Computed properties of SrMgAl2 (R3m)

This crystal was modelled from SrMgZn2 (R3m) by replacing Zn by Al.

Our DFT code relaxed the cell in r2SCAN, with our DFT code's soft PAW datasets, plane waves to 500 eV, Gaussian smearing of 0.1 eV. A copy was also relaxed with PBEsol (our DFT code).

Computing times, on virtual CPUs of a shared Intel Xeon server
Method | k-points | One run
r2SCAN (our DFT code) | 10×10×10 | 98 s on 1 CPU
PBEsol (our DFT code) | 10×10×10 | 56 s on 1 CPU
r2SCAN+D3(BJ) (our DFT code) | 10×10×10 | 57 s on 1 CPU
HSE06 (our DFT code) | 8×8×8 | 1.8 min on 4 CPUs
HSEsol (our DFT code) | 8×8×8 | 1.8 min on 4 CPUs
One run is the wall time to compute the 4-atom cell from scratch, at fixed geometry with those k-points, plus any analysis of its bands, orbitals and charges, which differs between methods.

The plasma energy is the unscreened one, from the bands' slopes on the Fermi surface, which was sampled on a fine grid of its own, and not on the k-mesh. It is not the plasmon's energy, which is shifted by transitions between bands. Among metals that have been measured, Drude fits to optical data mostly come within 10% of such values for simple and noble metals. They are up to about 40% lower for transition metals and their compounds, and lower still for strongly correlated ones. The mean over directions is a root mean square. The product ρλ of resistivity and mean free path follows from the Fermi surface alone, which was sampled on a fine grid of its own, and not on the k-mesh. It assumes one mean free path λ for all electrons, and gives neither ρ nor λ by itself. The smaller it is, the less resistivity a thin film's or wire's surfaces add. As a guide to real films it is rough: among metals that have been measured, fits to resistivity against thickness match it for some, and are larger for most, at times tenfold. The mean over directions is a harmonic one.

Property | r2SCAN | PBEsol
Formation energy (eV/atom) | −0.094 | −0.063
Volume per atom (Å³) | 27.43 | 26.57
Drude plasma energy (mean over directions), in eV | 4.09 | 4.34
Resistivity times mean free path, ρλ (mean over directions), in 10⁻¹⁶ Ω m² | 16.2 | 14.2

It has no band gap in r2SCAN. It has none in HSE06 or HSEsol either.

At 0 K, PBEsol finds an imaginary vibration in a supercell of 256 atoms, which may only come from too few k-points, though PBEsol in the program VASP finds no imaginary vibration at the zone centre.

The crystal is trigonal (R3m). Its primitive cell in fractional coordinates:
a, b, c = 4.531, 4.531, 6.705 Å; α, β, γ = 109.75°, 90°, 120°
Mg 0.2028 0.4057 0.6085
Al 0.454 0.9081 0.3621
Al 0.7958 0.5917 0.3875
Sr 0.0006 0.0012 0.0018